Relaxed structures: RuPtO4

Biaxial strain was applied to RuPtO4 in the (001) plane. Positive strain is tensile. Indices refer to the conventional cell of the ordered crystal (Cmmm). On the tetragonal axes of the simpler crystal in which Ru and Pt aren't told apart, (001) is of the type {001}. The atoms and the rest of the lattice relaxed, so that the only stress is the imposed one.

RuPtO4 (Cmmm), relaxed in AM05 (VASP):
{"group": "Cmmm", "cell": {"a": 6.365, "b": 6.368, "c": 3.127}, "sites": [["O", "4h", 0.1966, 0, 0.5], ["O", "4i", 0, 0.3118, 0], ["Pt", "2a", 0, 0, 0], ["Ru", "2c", 0, 0.5, 0.5]]}

RuPtO4 (Cmmm), relaxed in r2SCAN+SOC (our DFT code):
{"group": "Cmmm", "cell": {"a": 6.389, "b": 6.394, "c": 3.134}, "sites": [["O", "4h", 0.1957, 0, 0.5], ["O", "4i", 0, 0.3107, 0], ["Pt", "2a", 0, 0, 0], ["Ru", "2c", 0, 0.5, 0.5]]}

RuPtO4 (Cmmm), relaxed in MS1 (VASP):
{"group": "Cmmm", "cell": {"a": 6.398, "b": 6.416, "c": 3.142}, "sites": [["O", "4h", 0.1949, 0, 0.5], ["O", "4i", 0, 0.3097, 0], ["Pt", "2a", 0, 0, 0], ["Ru", "2c", 0, 0.5, 0.5]]}

RuPtO4 (Cmmm), relaxed in HISS (our DFT code):
{"group": "Cmmm", "cell": {"a": 6.228, "b": 6.424, "c": 3.101}, "sites": [["O", "4h", 0.1974, 0, 0.5], ["O", "4i", 0, 0.3062, 0], ["Pt", "2a", 0, 0, 0], ["Ru", "2c", 0, 0.5, 0.5]]}

RuPtO4 (Cmmm), -2.4% biaxial strain in the (001) plane, relaxed in r2SCAN (our DFT code):
{"group": "Cmmm", "cell": {"a": 6.23, "b": 6.238, "c": 3.188}, "sites": [["O", "4h", 0.1934, 0, 0.5], ["O", "4i", 0, 0.3129, 0], ["Pt", "2a", 0, 0, 0], ["Ru", "2c", 0, 0.5, 0.5]]}

RuPtO4 (Cmmm), -2.4% biaxial strain in the (001) plane, relaxed in PBEsol (our DFT code):
{"group": "Cmmm", "cell": {"a": 6.207, "b": 6.212, "c": 3.192}, "sites": [["O", "4h", 0.1939, 0, 0.5], ["O", "4i", 0, 0.3138, 0], ["Pt", "2a", 0, 0, 0], ["Ru", "2c", 0, 0.5, 0.5]]}

RuPtO4 (Cmmm), -2.4% biaxial strain in the (001) plane, relaxed in AM05 (VASP):
{"group": "Cmmm", "cell": {"a": 6.212, "b": 6.215, "c": 3.188}, "sites": [["O", "4h", 0.1941, 0, 0.5], ["O", "4i", 0, 0.314, 0], ["Pt", "2a", 0, 0, 0], ["Ru", "2c", 0, 0.5, 0.5]]}

RuPtO4 (Cmmm), -2.4% biaxial strain in the (001) plane, relaxed in r2SCAN+SOC (our DFT code):
{"group": "Cmmm", "cell": {"a": 6.235, "b": 6.24, "c": 3.188}, "sites": [["O", "4h", 0.1933, 0, 0.5], ["O", "4i", 0, 0.3128, 0], ["Pt", "2a", 0, 0, 0], ["Ru", "2c", 0, 0.5, 0.5]]}

RuPtO4 (Cmmm), -2.4% biaxial strain in the (001) plane, relaxed in MS1 (VASP):
{"group": "Cmmm", "cell": {"a": 6.244, "b": 6.262, "c": 3.195}, "sites": [["O", "4h", 0.1928, 0, 0.5], ["O", "4i", 0, 0.312, 0], ["Pt", "2a", 0, 0, 0], ["Ru", "2c", 0, 0.5, 0.5]]}

RuPtO4 (Cmmm), -2.4% biaxial strain in the (001) plane, relaxed in HSE06 (our DFT code):
{"group": "Cmmm", "cell": {"a": 6.123, "b": 6.276, "c": 3.167}, "sites": [["O", "4h", 0.1948, 0, 0.5], ["O", "4i", 0, 0.3106, 0], ["Pt", "2a", 0, 0, 0], ["Ru", "2c", 0, 0.5, 0.5]]}

RuPtO4 (Cmmm), -2.4% biaxial strain in the (001) plane, relaxed in HISS (our DFT code):
{"group": "Cmmm", "cell": {"a": 6.079, "b": 6.27, "c": 3.155}, "sites": [["O", "4h", 0.1947, 0, 0.5], ["O", "4i", 0, 0.3093, 0], ["Pt", "2a", 0, 0, 0], ["Ru", "2c", 0, 0.5, 0.5]]}

RuPtO4 (Cmmm), -1.2% biaxial strain in the (001) plane, relaxed in r2SCAN (our DFT code):
{"group": "Cmmm", "cell": {"a": 6.306, "b": 6.315, "c": 3.16}, "sites": [["O", "4h", 0.1945, 0, 0.5], ["O", "4i", 0, 0.3118, 0], ["Pt", "2a", 0, 0, 0], ["Ru", "2c", 0, 0.5, 0.5]]}

RuPtO4 (Cmmm), -1.2% biaxial strain in the (001) plane, relaxed in PBEsol (our DFT code):
{"group": "Cmmm", "cell": {"a": 6.283, "b": 6.288, "c": 3.16}, "sites": [["O", "4h", 0.1951, 0, 0.5], ["O", "4i", 0, 0.3126, 0], ["Pt", "2a", 0, 0, 0], ["Ru", "2c", 0, 0.5, 0.5]]}

RuPtO4 (Cmmm), -1.2% biaxial strain in the (001) plane, relaxed in AM05 (VASP):
{"group": "Cmmm", "cell": {"a": 6.289, "b": 6.292, "c": 3.157}, "sites": [["O", "4h", 0.1954, 0, 0.5], ["O", "4i", 0, 0.3129, 0], ["Pt", "2a", 0, 0, 0], ["Ru", "2c", 0, 0.5, 0.5]]}

RuPtO4 (Cmmm), -1.2% biaxial strain in the (001) plane, relaxed in r2SCAN+SOC (our DFT code):
{"group": "Cmmm", "cell": {"a": 6.312, "b": 6.317, "c": 3.16}, "sites": [["O", "4h", 0.1945, 0, 0.5], ["O", "4i", 0, 0.3117, 0], ["Pt", "2a", 0, 0, 0], ["Ru", "2c", 0, 0.5, 0.5]]}

RuPtO4 (Cmmm), -1.2% biaxial strain in the (001) plane, relaxed in MS1 (VASP):
{"group": "Cmmm", "cell": {"a": 6.321, "b": 6.339, "c": 3.167}, "sites": [["O", "4h", 0.1938, 0, 0.5], ["O", "4i", 0, 0.3108, 0], ["Pt", "2a", 0, 0, 0], ["Ru", "2c", 0, 0.5, 0.5]]}

RuPtO4 (Cmmm), -1.2% biaxial strain in the (001) plane, relaxed in HSE06 (our DFT code):
{"group": "Cmmm", "cell": {"a": 6.198, "b": 6.354, "c": 3.14}, "sites": [["O", "4h", 0.1962, 0, 0.5], ["O", "4i", 0, 0.3091, 0], ["Pt", "2a", 0, 0, 0], ["Ru", "2c", 0, 0.5, 0.5]]}

RuPtO4 (Cmmm), -1.2% biaxial strain in the (001) plane, relaxed in HISS (our DFT code):
{"group": "Cmmm", "cell": {"a": 6.154, "b": 6.347, "c": 3.128}, "sites": [["O", "4h", 0.1961, 0, 0.5], ["O", "4i", 0, 0.3077, 0], ["Pt", "2a", 0, 0, 0], ["Ru", "2c", 0, 0.5, 0.5]]}

RuPtO4 (Cmmm), +1.2% biaxial strain in the (001) plane, relaxed in r2SCAN (our DFT code):
{"group": "Cmmm", "cell": {"a": 6.459, "b": 6.469, "c": 3.108}, "sites": [["O", "4h", 0.1968, 0, 0.5], ["O", "4i", 0, 0.3099, 0], ["Pt", "2a", 0, 0, 0], ["Ru", "2c", 0, 0.5, 0.5]]}

RuPtO4 (Cmmm), +1.2% biaxial strain in the (001) plane, relaxed in PBEsol (our DFT code):
{"group": "Cmmm", "cell": {"a": 6.436, "b": 6.441, "c": 3.101}, "sites": [["O", "4h", 0.1974, 0, 0.5], ["O", "4i", 0, 0.3106, 0], ["Pt", "2a", 0, 0, 0], ["Ru", "2c", 0, 0.5, 0.5]]}

RuPtO4 (Cmmm), +1.2% biaxial strain in the (001) plane, relaxed in AM05 (VASP):
{"group": "Cmmm", "cell": {"a": 6.442, "b": 6.445, "c": 3.097}, "sites": [["O", "4h", 0.1977, 0, 0.5], ["O", "4i", 0, 0.3109, 0], ["Pt", "2a", 0, 0, 0], ["Ru", "2c", 0, 0.5, 0.5]]}

RuPtO4 (Cmmm), +1.2% biaxial strain in the (001) plane, relaxed in r2SCAN+SOC (our DFT code):
{"group": "Cmmm", "cell": {"a": 6.465, "b": 6.47, "c": 3.109}, "sites": [["O", "4h", 0.1968, 0, 0.5], ["O", "4i", 0, 0.3098, 0], ["Pt", "2a", 0, 0, 0], ["Ru", "2c", 0, 0.5, 0.5]]}

RuPtO4 (Cmmm), +1.2% biaxial strain in the (001) plane, relaxed in MS1 (VASP):
{"group": "Cmmm", "cell": {"a": 6.475, "b": 6.493, "c": 3.117}, "sites": [["O", "4h", 0.196, 0, 0.5], ["O", "4i", 0, 0.3088, 0], ["Pt", "2a", 0, 0, 0], ["Ru", "2c", 0, 0.5, 0.5]]}

RuPtO4 (Cmmm), +1.2% biaxial strain in the (001) plane, relaxed in HSE06 (our DFT code):
{"group": "Cmmm", "cell": {"a": 6.349, "b": 6.508, "c": 3.087}, "sites": [["O", "4h", 0.1989, 0, 0.5], ["O", "4i", 0, 0.3065, 0], ["Pt", "2a", 0, 0, 0], ["Ru", "2c", 0, 0.5, 0.5]]}

RuPtO4 (Cmmm), +1.2% biaxial strain in the (001) plane, relaxed in HISS (our DFT code):
{"group": "Cmmm", "cell": {"a": 6.304, "b": 6.501, "c": 3.075}, "sites": [["O", "4h", 0.1988, 0, 0.5], ["O", "4i", 0, 0.3048, 0], ["Pt", "2a", 0, 0, 0], ["Ru", "2c", 0, 0.5, 0.5]]}

RuPtO4 (Cmmm), +2.4% biaxial strain in the (001) plane, relaxed in r2SCAN (our DFT code):
{"group": "Cmmm", "cell": {"a": 6.536, "b": 6.545, "c": 3.083}, "sites": [["O", "4h", 0.1979, 0, 0.5], ["O", "4i", 0, 0.3091, 0], ["Pt", "2a", 0, 0, 0], ["Ru", "2c", 0, 0.5, 0.5]]}

RuPtO4 (Cmmm), +2.4% biaxial strain in the (001) plane, relaxed in PBEsol (our DFT code):
{"group": "Cmmm", "cell": {"a": 6.512, "b": 6.517, "c": 3.073}, "sites": [["O", "4h", 0.1986, 0, 0.5], ["O", "4i", 0, 0.3099, 0], ["Pt", "2a", 0, 0, 0], ["Ru", "2c", 0, 0.5, 0.5]]}

RuPtO4 (Cmmm), +2.4% biaxial strain in the (001) plane, relaxed in AM05 (VASP):
{"group": "Cmmm", "cell": {"a": 6.518, "b": 6.521, "c": 3.069}, "sites": [["O", "4h", 0.1988, 0, 0.5], ["O", "4i", 0, 0.3102, 0], ["Pt", "2a", 0, 0, 0], ["Ru", "2c", 0, 0.5, 0.5]]}

RuPtO4 (Cmmm), +2.4% biaxial strain in the (001) plane, relaxed in r2SCAN+SOC (our DFT code):
{"group": "Cmmm", "cell": {"a": 6.542, "b": 6.547, "c": 3.083}, "sites": [["O", "4h", 0.1979, 0, 0.5], ["O", "4i", 0, 0.309, 0], ["Pt", "2a", 0, 0, 0], ["Ru", "2c", 0, 0.5, 0.5]]}

RuPtO4 (Cmmm), +2.4% biaxial strain in the (001) plane, relaxed in MS1 (VASP):
{"group": "Cmmm", "cell": {"a": 6.551, "b": 6.57, "c": 3.092}, "sites": [["O", "4h", 0.197, 0, 0.5], ["O", "4i", 0, 0.3079, 0], ["Pt", "2a", 0, 0, 0], ["Ru", "2c", 0, 0.5, 0.5]]}

RuPtO4 (Cmmm), +2.4% biaxial strain in the (001) plane, relaxed in HSE06 (our DFT code):
{"group": "Cmmm", "cell": {"a": 6.424, "b": 6.585, "c": 3.061}, "sites": [["O", "4h", 0.2001, 0, 0.5], ["O", "4i", 0, 0.3054, 0], ["Pt", "2a", 0, 0, 0], ["Ru", "2c", 0, 0.5, 0.5]]}

RuPtO4 (Cmmm), +2.4% biaxial strain in the (001) plane, relaxed in HISS (our DFT code):
{"group": "Cmmm", "cell": {"a": 6.378, "b": 6.579, "c": 3.048}, "sites": [["O", "4h", 0.2001, 0, 0.5], ["O", "4i", 0, 0.3036, 0], ["Pt", "2a", 0, 0, 0], ["Ru", "2c", 0, 0.5, 0.5]]}

RuPtO4 (Cmmm), +2.4% biaxial strain in the (001) plane, other dimensions held, relaxed in r2SCAN (our DFT code):
{"group": "Cmmm", "cell": {"a": 6.536, "b": 6.545, "c": 3.134}, "sites": [["O", "4h", 0.1966, 0, 0.5], ["O", "4i", 0, 0.3105, 0], ["Pt", "2a", 0, 0, 0], ["Ru", "2c", 0, 0.5, 0.5]]}

RuPtO4 (Cmmm), +2.4% biaxial strain in the (001) plane, other dimensions held, relaxed in PBEsol (our DFT code):
{"group": "Cmmm", "cell": {"a": 6.512, "b": 6.517, "c": 3.13}, "sites": [["O", "4h", 0.1975, 0, 0.5], ["O", "4i", 0, 0.3114, 0], ["Pt", "2a", 0, 0, 0], ["Ru", "2c", 0, 0.5, 0.5]]}

RuPtO4 (Cmmm), +2.4% biaxial strain in the (001) plane, other dimensions held, relaxed in AM05 (VASP):
{"group": "Cmmm", "cell": {"a": 6.518, "b": 6.521, "c": 3.127}, "sites": [["O", "4h", 0.1977, 0, 0.5], ["O", "4i", 0, 0.3118, 0], ["Pt", "2a", 0, 0, 0], ["Ru", "2c", 0, 0.5, 0.5]]}

RuPtO4 (Cmmm), +2.4% biaxial strain in the (001) plane, other dimensions held, relaxed in r2SCAN+SOC (our DFT code):
{"group": "Cmmm", "cell": {"a": 6.542, "b": 6.547, "c": 3.134}, "sites": [["O", "4h", 0.1966, 0, 0.5], ["O", "4i", 0, 0.3105, 0], ["Pt", "2a", 0, 0, 0], ["Ru", "2c", 0, 0.5, 0.5]]}

RuPtO4 (Cmmm), +2.4% biaxial strain in the (001) plane, other dimensions held, relaxed in MS1 (VASP):
{"group": "Cmmm", "cell": {"a": 6.551, "b": 6.57, "c": 3.142}, "sites": [["O", "4h", 0.1957, 0, 0.5], ["O", "4i", 0, 0.3093, 0], ["Pt", "2a", 0, 0, 0], ["Ru", "2c", 0, 0.5, 0.5]]}

RuPtO4 (Cmmm), +2.4% biaxial strain in the (001) plane, other dimensions held, relaxed in HSE06 (our DFT code):
{"group": "Cmmm", "cell": {"a": 6.424, "b": 6.585, "c": 3.114}, "sites": [["O", "4h", 0.199, 0, 0.5], ["O", "4i", 0, 0.3068, 0], ["Pt", "2a", 0, 0, 0], ["Ru", "2c", 0, 0.5, 0.5]]}

RuPtO4 (Cmmm), +2.4% biaxial strain in the (001) plane, other dimensions held, relaxed in HISS (our DFT code):
{"group": "Cmmm", "cell": {"a": 6.378, "b": 6.579, "c": 3.101}, "sites": [["O", "4h", 0.1989, 0, 0.5], ["O", "4i", 0, 0.305, 0], ["Pt", "2a", 0, 0, 0], ["Ru", "2c", 0, 0.5, 0.5]]}
